Relaxed structures: NaLaNiCuAs2

Biaxial strain was applied to NaLaNiCuAs2 in the (0001) plane. Positive strain is tensile. The atoms and the rest of the lattice relaxed, so that the only stress is the imposed one.

NaLaNiCuAs2 (P-6m2), relaxed in r2SCAN:
{"group": "P-6m2", "cell": {"a": 4.096, "c": 16.778}, "sites": [["As", "1a", 0, 0, 0], ["As", "1b", 0, 0, 0.5], ["As", "2h", "1/3", "2/3", 0.2487], ["Cu", "1c", "1/3", "2/3", 0], ["Cu", "1d", "1/3", "2/3", 0.5], ["La", "2i", "2/3", "1/3", 0.1348], ["Na", "2i", "2/3", "1/3", 0.3798], ["Ni", "2g", 0, 0, 0.2555]]}

NaLaNiCuAs2 (P-6m2), relaxed in PBEsol:
{"group": "P-6m2", "cell": {"a": 4.066, "c": 16.602}, "sites": [["As", "1a", 0, 0, 0], ["As", "1b", 0, 0, 0.5], ["As", "2h", "1/3", "2/3", 0.2469], ["Cu", "1c", "1/3", "2/3", 0], ["Cu", "1d", "1/3", "2/3", 0.5], ["La", "2i", "2/3", "1/3", 0.1331], ["Na", "2i", "2/3", "1/3", 0.3779], ["Ni", "2g", 0, 0, 0.2539]]}

NaLaNiCuAs2 (P-6m2), relaxed in HSE06:
{"group": "P-6m2", "cell": {"a": 4.114, "c": 16.719}, "sites": [["As", "1a", 0, 0, 0], ["As", "1b", 0, 0, 0.5], ["As", "2h", "1/3", "2/3", 0.2459], ["Cu", "1c", "1/3", "2/3", 0], ["Cu", "1d", "1/3", "2/3", 0.5], ["La", "2i", "2/3", "1/3", 0.1346], ["Na", "2i", "2/3", "1/3", 0.3791], ["Ni", "2g", 0, 0, 0.2545]]}

NaLaNiCuAs2 (P-6m2), -1.6% biaxial strain in the (0001) plane, relaxed in r2SCAN:
{"group": "P-6m2", "cell": {"a": 4.03, "c": 17.009}, "sites": [["As", "1a", 0, 0, 0], ["As", "1b", 0, 0, 0.5], ["As", "2h", "1/3", "2/3", 0.249], ["Cu", "1c", "1/3", "2/3", 0], ["Cu", "1d", "1/3", "2/3", 0.5], ["La", "2i", "2/3", "1/3", 0.1343], ["Na", "2i", "2/3", "1/3", 0.3796], ["Ni", "2g", 0, 0, 0.255]]}

NaLaNiCuAs2 (P-6m2), -1.6% biaxial strain in the (0001) plane, relaxed in PBEsol:
{"group": "P-6m2", "cell": {"a": 4.001, "c": 16.859}, "sites": [["As", "1a", 0, 0, 0], ["As", "1b", 0, 0, 0.5], ["As", "2h", "1/3", "2/3", 0.2471], ["Cu", "1c", "1/3", "2/3", 0], ["Cu", "1d", "1/3", "2/3", 0.5], ["La", "2i", "2/3", "1/3", 0.1326], ["Na", "2i", "2/3", "1/3", 0.3777], ["Ni", "2g", 0, 0, 0.2534]]}

NaLaNiCuAs2 (P-6m2), -1.6% biaxial strain in the (0001) plane, relaxed in HSE06:
{"group": "P-6m2", "cell": {"a": 4.048, "c": 16.929}, "sites": [["As", "1a", 0, 0, 0], ["As", "1b", 0, 0, 0.5], ["As", "2h", "1/3", "2/3", 0.2462], ["Cu", "1c", "1/3", "2/3", 0], ["Cu", "1d", "1/3", "2/3", 0.5], ["La", "2i", "2/3", "1/3", 0.1342], ["Na", "2i", "2/3", "1/3", 0.3789], ["Ni", "2g", 0, 0, 0.2543]]}

NaLaNiCuAs2 (P-6m2), -0.8% biaxial strain in the (0001) plane, relaxed in r2SCAN:
{"group": "P-6m2", "cell": {"a": 4.063, "c": 16.892}, "sites": [["As", "1a", 0, 0, 0], ["As", "1b", 0, 0, 0.5], ["As", "2h", "1/3", "2/3", 0.2488], ["Cu", "1c", "1/3", "2/3", 0], ["Cu", "1d", "1/3", "2/3", 0.5], ["La", "2i", "2/3", "1/3", 0.1346], ["Na", "2i", "2/3", "1/3", 0.3797], ["Ni", "2g", 0, 0, 0.2552]]}

NaLaNiCuAs2 (P-6m2), -0.8% biaxial strain in the (0001) plane, relaxed in PBEsol:
{"group": "P-6m2", "cell": {"a": 4.033, "c": 16.728}, "sites": [["As", "1a", 0, 0, 0], ["As", "1b", 0, 0, 0.5], ["As", "2h", "1/3", "2/3", 0.247], ["Cu", "1c", "1/3", "2/3", 0], ["Cu", "1d", "1/3", "2/3", 0.5], ["La", "2i", "2/3", "1/3", 0.1328], ["Na", "2i", "2/3", "1/3", 0.3777], ["Ni", "2g", 0, 0, 0.2536]]}

NaLaNiCuAs2 (P-6m2), -0.8% biaxial strain in the (0001) plane, relaxed in HSE06:
{"group": "P-6m2", "cell": {"a": 4.081, "c": 16.825}, "sites": [["As", "1a", 0, 0, 0], ["As", "1b", 0, 0, 0.5], ["As", "2h", "1/3", "2/3", 0.2461], ["Cu", "1c", "1/3", "2/3", 0], ["Cu", "1d", "1/3", "2/3", 0.5], ["La", "2i", "2/3", "1/3", 0.1344], ["Na", "2i", "2/3", "1/3", 0.379], ["Ni", "2g", 0, 0, 0.2544]]}

NaLaNiCuAs2 (P-6m2), +0.8% biaxial strain in the (0001) plane, relaxed in r2SCAN:
{"group": "P-6m2", "cell": {"a": 4.129, "c": 16.665}, "sites": [["As", "1a", 0, 0, 0], ["As", "1b", 0, 0, 0.5], ["As", "2h", "1/3", "2/3", 0.2486], ["Cu", "1c", "1/3", "2/3", 0], ["Cu", "1d", "1/3", "2/3", 0.5], ["La", "2i", "2/3", "1/3", 0.1351], ["Na", "2i", "2/3", "1/3", 0.3799], ["Ni", "2g", 0, 0, 0.2557]]}

NaLaNiCuAs2 (P-6m2), +0.8% biaxial strain in the (0001) plane, relaxed in PBEsol:
{"group": "P-6m2", "cell": {"a": 4.098, "c": 16.474}, "sites": [["As", "1a", 0, 0, 0], ["As", "1b", 0, 0, 0.5], ["As", "2h", "1/3", "2/3", 0.2468], ["Cu", "1c", "1/3", "2/3", 0], ["Cu", "1d", "1/3", "2/3", 0.5], ["La", "2i", "2/3", "1/3", 0.1334], ["Na", "2i", "2/3", "1/3", 0.378], ["Ni", "2g", 0, 0, 0.2543]]}

NaLaNiCuAs2 (P-6m2), +0.8% biaxial strain in the (0001) plane, relaxed in HSE06:
{"group": "P-6m2", "cell": {"a": 4.147, "c": 16.611}, "sites": [["As", "1a", 0, 0, 0], ["As", "1b", 0, 0, 0.5], ["As", "2h", "1/3", "2/3", 0.2458], ["Cu", "1c", "1/3", "2/3", 0], ["Cu", "1d", "1/3", "2/3", 0.5], ["La", "2i", "2/3", "1/3", 0.1348], ["Na", "2i", "2/3", "1/3", 0.3792], ["Ni", "2g", 0, 0, 0.2547]]}

NaLaNiCuAs2 (P-6m2), +1.6% biaxial strain in the (0001) plane, relaxed in r2SCAN:
{"group": "P-6m2", "cell": {"a": 4.161, "c": 16.549}, "sites": [["As", "1a", 0, 0, 0], ["As", "1b", 0, 0, 0.5], ["As", "2h", "1/3", "2/3", 0.2486], ["Cu", "1c", "1/3", "2/3", 0], ["Cu", "1d", "1/3", "2/3", 0.5], ["La", "2i", "2/3", "1/3", 0.1353], ["Na", "2i", "2/3", "1/3", 0.38], ["Ni", "2g", 0, 0, 0.2561]]}

NaLaNiCuAs2 (P-6m2), +1.6% biaxial strain in the (0001) plane, relaxed in PBEsol:
{"group": "P-6m2", "cell": {"a": 4.131, "c": 16.341}, "sites": [["As", "1a", 0, 0, 0], ["As", "1b", 0, 0, 0.5], ["As", "2h", "1/3", "2/3", 0.2468], ["Cu", "1c", "1/3", "2/3", 0], ["Cu", "1d", "1/3", "2/3", 0.5], ["La", "2i", "2/3", "1/3", 0.1337], ["Na", "2i", "2/3", "1/3", 0.3782], ["Ni", "2g", 0, 0, 0.2547]]}

NaLaNiCuAs2 (P-6m2), +1.6% biaxial strain in the (0001) plane, relaxed in HSE06:
{"group": "P-6m2", "cell": {"a": 4.18, "c": 16.503}, "sites": [["As", "1a", 0, 0, 0], ["As", "1b", 0, 0, 0.5], ["As", "2h", "1/3", "2/3", 0.2457], ["Cu", "1c", "1/3", "2/3", 0], ["Cu", "1d", "1/3", "2/3", 0.5], ["La", "2i", "2/3", "1/3", 0.135], ["Na", "2i", "2/3", "1/3", 0.3793], ["Ni", "2g", 0, 0, 0.2549]]}

NaLaNiCuAs2 (P-6m2), +1.6% biaxial strain in the (0001) plane, other dimensions held, relaxed in r2SCAN:
{"group": "P-6m2", "cell": {"a": 4.161, "c": 16.776}, "sites": [["As", "1a", 0, 0, 0], ["As", "1b", 0, 0, 0.5], ["As", "2h", "1/3", "2/3", 0.2465], ["Cu", "1c", "1/3", "2/3", 0], ["Cu", "1d", "1/3", "2/3", 0.5], ["La", "2i", "2/3", "1/3", 0.1343], ["Na", "2i", "2/3", "1/3", 0.3795], ["Ni", "2g", 0, 0, 0.2533]]}

NaLaNiCuAs2 (P-6m2), +1.6% biaxial strain in the (0001) plane, other dimensions held, relaxed in PBEsol:
{"group": "P-6m2", "cell": {"a": 4.131, "c": 16.602}, "sites": [["As", "1a", 0, 0, 0], ["As", "1b", 0, 0, 0.5], ["As", "2h", "1/3", "2/3", 0.2445], ["Cu", "1c", "1/3", "2/3", 0], ["Cu", "1d", "1/3", "2/3", 0.5], ["La", "2i", "2/3", "1/3", 0.1324], ["Na", "2i", "2/3", "1/3", 0.3774], ["Ni", "2g", 0, 0, 0.2516]]}

NaLaNiCuAs2 (P-6m2), +1.6% biaxial strain in the (0001) plane, other dimensions held, relaxed in HSE06:
{"group": "P-6m2", "cell": {"a": 4.18, "c": 16.719}, "sites": [["As", "1a", 0, 0, 0], ["As", "1b", 0, 0, 0.5], ["As", "2h", "1/3", "2/3", 0.2437], ["Cu", "1c", "1/3", "2/3", 0], ["Cu", "1d", "1/3", "2/3", 0.5], ["La", "2i", "2/3", "1/3", 0.134], ["Na", "2i", "2/3", "1/3", 0.3787], ["Ni", "2g", 0, 0, 0.252]]}
